Computed properties of Hg2MgZn3S4Se2 (Pm)

Hg2MgZn3S4Se2 was built from HgZn2S2Se (R3m; itself made from ZnS by substitution) by replacing 25% of the Zn by Mg in an ordered pattern.

Method
The geometry is from HSE06 (our DFT code, 420 eV cutoff) under symmetry constraints. Single-point runs followed with rev-vdW-DF2+U (VASP; U = 7.5 eV on Zn d). Values from r2SCAN (our DFT code) follow a separate relaxation.

Computing times, on virtual CPUs of a shared AMD EPYC server
Method | k-points | One run
HSE06 (our DFT code) | 4×3×2 | 1.7 min on 2 CPUs
r2SCAN (our DFT code) | 7×4×3 | 2.3 min on 1 CPU
rev-vdW-DF2+U (VASP) | 7×4×3 | not given
mBJ (VASP) | 7×4×3 | not given
r2SCANh (VASP) | 4×2×2 | not given
One run is the wall time to compute the 12-atom cell from scratch, at fixed geometry with those k-points, plus any analysis of its bands, orbitals and charges, which differs between methods. Semilocal runs correct the energies, forces and stresses of HSE06 (our DFT code) for a coarse k-mesh, and a single run's time leaves them out.

Spin-orbit coupling is left out of the properties listed below, though the crystal holds Hg. The formation energy's elemental references include the S8 molecule. The HSE06 k-mesh is coarse, which can put its gap about 0.05 eV off.

Properties
Band gap (eV): HSE06 gives 1.14, r2SCAN gives 0.63, rev-vdW-DF2+U gives 0.21
Formation energy (eV/atom): HSE06 gives −0.781, r2SCAN gives −0.781
Volume per atom (Å³): HSE06 gives 23.38, r2SCAN gives 23.14
Harmonic-mean electron mass (m_e): r2SCAN gives 0.113

In HSE06 the gap is direct in this ordered cell.

Stability
At 0 K, HSE06 finds no imaginary vibration at the zone centre, though PBEsol in our DFT code finds a vibration that is very soft or unstable. Its HSE06 energy of mixing from HgZn2S2Se and HgMg2S2Se in the R3m structure is +3 meV/atom.

Structure
The crystal is monoclinic, Pm (No. 6), with a = 6.976 Å, b = 4.023 Å, c = 10.265 Å, β = 103.1°. Its sites are S 1a (0.083, 0, 0.2502), 1b (0.582, 1/2, 0.2449), 1a (0.321, 0, 0.9361), 1b (0.802, 1/2, 0.9322); Mg 1a (0.001, 0, 0.0055); Zn 1b (0.504, 1/2, 0.0087), 1b (0.939, 1/2, 0.3182), 1a (0.438, 0, 0.3142); Se 1b (0.022, 1/2, 0.5654), 1a (0.520, 0, 0.5608); Hg 1a (0.230, 0, 0.6836), 1b (0.724, 1/2, 0.6801).